Relaxed structures: Ti3InN

In Ti3InN, every N atom was replaced by C or O. Each began in the structure of Ti3InN, and the atoms and the lattice relaxed within its symmetry.

Ti3InN (Cmmm), relaxed in AM05 (VASP):
{"group": "Cmmm", "cell": {"a": 8.384, "b": 11.638, "c": 3.056}, "sites": [["In", "2a", 0, 0, 0], ["In", "2c", 0, 0.5, 0.5], ["N", "4e", 0.25, 0.25, 0], ["Ti", "4i", 0, 0.2783, 0], ["Ti", "8q", 0.2131, 0.1388, 0.5]]}

Ti3InN (Cmmm), relaxed in r2SCAN+D3(BJ) (our DFT code):
{"group": "Cmmm", "cell": {"a": 8.408, "b": 11.618, "c": 3.071}, "sites": [["In", "2a", 0, 0, 0], ["In", "2c", 0, 0.5, 0.5], ["N", "4e", 0.25, 0.25, 0], ["Ti", "4i", 0, 0.2786, 0], ["Ti", "8q", 0.213, 0.1382, 0.5]]}

Ti3InN (Cmmm), relaxed in LDA (CP2K):
{"group": "Cmmm", "cell": {"a": 8.304, "b": 11.517, "c": 3.037}, "sites": [["In", "2a", 0, 0, 0], ["In", "2c", 0, 0.5, 0.5], ["N", "4e", 0.25, 0.25, 0], ["Ti", "4i", 0, 0.2789, 0], ["Ti", "8q", 0.2126, 0.1384, 0.5]]}

Ti3InC (Cmmm), relaxed in r2SCAN (our DFT code):
{"group": "Cmmm", "cell": {"a": 8.539, "b": 11.841, "c": 3.12}, "sites": [["C", "4e", 0.25, 0.25, 0], ["In", "2a", 0, 0, 0], ["In", "2c", 0, 0.5, 0.5], ["Ti", "4i", 0, 0.2786, 0], ["Ti", "8q", 0.2113, 0.1367, 0.5]]}

Ti3InC (Cmmm), relaxed in PBEsol (our DFT code):
{"group": "Cmmm", "cell": {"a": 8.472, "b": 11.747, "c": 3.09}, "sites": [["C", "4e", 0.25, 0.25, 0], ["In", "2a", 0, 0, 0], ["In", "2c", 0, 0.5, 0.5], ["Ti", "4i", 0, 0.2785, 0], ["Ti", "8q", 0.2121, 0.1361, 0.5]]}

Ti3InC (Cmmm), relaxed in r2SCAN+D3(BJ) (our DFT code):
{"group": "Cmmm", "cell": {"a": 8.501, "b": 11.746, "c": 3.103}, "sites": [["C", "4e", 0.25, 0.25, 0], ["In", "2a", 0, 0, 0], ["In", "2c", 0, 0.5, 0.5], ["Ti", "4i", 0, 0.2786, 0], ["Ti", "8q", 0.2117, 0.1358, 0.5]]}

Ti3InC (Cmmm), relaxed in LDA (CP2K):
{"group": "Cmmm", "cell": {"a": 8.396, "b": 11.622, "c": 3.063}, "sites": [["C", "4e", 0.25, 0.25, 0], ["In", "2a", 0, 0, 0], ["In", "2c", 0, 0.5, 0.5], ["Ti", "4i", 0, 0.2791, 0], ["Ti", "8q", 0.212, 0.1356, 0.5]]}

Ti3InO (Cmmm), relaxed in PBEsol (our DFT code):
{"group": "Cmmm", "cell": {"a": 8.425, "b": 11.346, "c": 3.103}, "sites": [["In", "2a", 0, 0, 0], ["In", "2c", 0, 0.5, 0.5], ["O", "4e", 0.25, 0.25, 0], ["Ti", "4i", 0, 0.2764, 0], ["Ti", "8q", 0.2163, 0.137, 0.5]]}

Ti3InO (Cmmm), relaxed in AM05 (VASP):
{"group": "Cmmm", "cell": {"a": 8.431, "b": 11.353, "c": 3.101}, "sites": [["In", "2a", 0, 0, 0], ["In", "2c", 0, 0.5, 0.5], ["O", "4e", 0.25, 0.25, 0], ["Ti", "4i", 0, 0.2762, 0], ["Ti", "8q", 0.2163, 0.1369, 0.5]]}

Ti3InO (Cmmm), relaxed in r2SCAN+D3(BJ) (our DFT code):
{"group": "Cmmm", "cell": {"a": 8.468, "b": 11.33, "c": 3.112}, "sites": [["In", "2a", 0, 0, 0], ["In", "2c", 0, 0.5, 0.5], ["O", "4e", 0.25, 0.25, 0], ["Ti", "4i", 0, 0.2767, 0], ["Ti", "8q", 0.2165, 0.1364, 0.5]]}

Ti3InO (Cmmm), relaxed in LDA (CP2K):
{"group": "Cmmm", "cell": {"a": 8.317, "b": 11.209, "c": 3.094}, "sites": [["In", "2a", 0, 0, 0], ["In", "2c", 0, 0.5, 0.5], ["O", "4e", 0.25, 0.25, 0], ["Ti", "4i", 0, 0.2768, 0], ["Ti", "8q", 0.2156, 0.1371, 0.5]]}

Ti3InC (Cmmm), held on the lattice of Ti3InN, relaxed in r2SCAN (our DFT code):
{"group": "Cmmm", "cell": {"a": 8.448, "b": 11.715, "c": 3.086}, "sites": [["C", "4e", 0.25, 0.25, 0], ["In", "2a", 0, 0, 0], ["In", "2c", 0, 0.5, 0.5], ["Ti", "4i", 0, 0.2789, 0], ["Ti", "8q", 0.2116, 0.1355, 0.5]]}

Ti3InC (Cmmm), held on the lattice of Ti3InN, relaxed in PBEsol (our DFT code):
{"group": "Cmmm", "cell": {"a": 8.381, "b": 11.639, "c": 3.058}, "sites": [["C", "4e", 0.25, 0.25, 0], ["In", "2a", 0, 0, 0], ["In", "2c", 0, 0.5, 0.5], ["Ti", "4i", 0, 0.279, 0], ["Ti", "8q", 0.2123, 0.135, 0.5]]}

Ti3InC (Cmmm), held on the lattice of Ti3InN, relaxed in r2SCAN+D3(BJ) (our DFT code):
{"group": "Cmmm", "cell": {"a": 8.409, "b": 11.617, "c": 3.071}, "sites": [["C", "4e", 0.25, 0.25, 0], ["In", "2a", 0, 0, 0], ["In", "2c", 0, 0.5, 0.5], ["Ti", "4i", 0, 0.2789, 0], ["Ti", "8q", 0.212, 0.1347, 0.5]]}

Ti3InC (Cmmm), held on the lattice of Ti3InN, relaxed in LDA (CP2K):
{"group": "Cmmm", "cell": {"a": 8.304, "b": 11.517, "c": 3.037}, "sites": [["C", "4e", 0.25, 0.25, 0], ["In", "2a", 0, 0, 0], ["In", "2c", 0, 0.5, 0.5], ["Ti", "4i", 0, 0.2796, 0], ["Ti", "8q", 0.2122, 0.1346, 0.5]]}
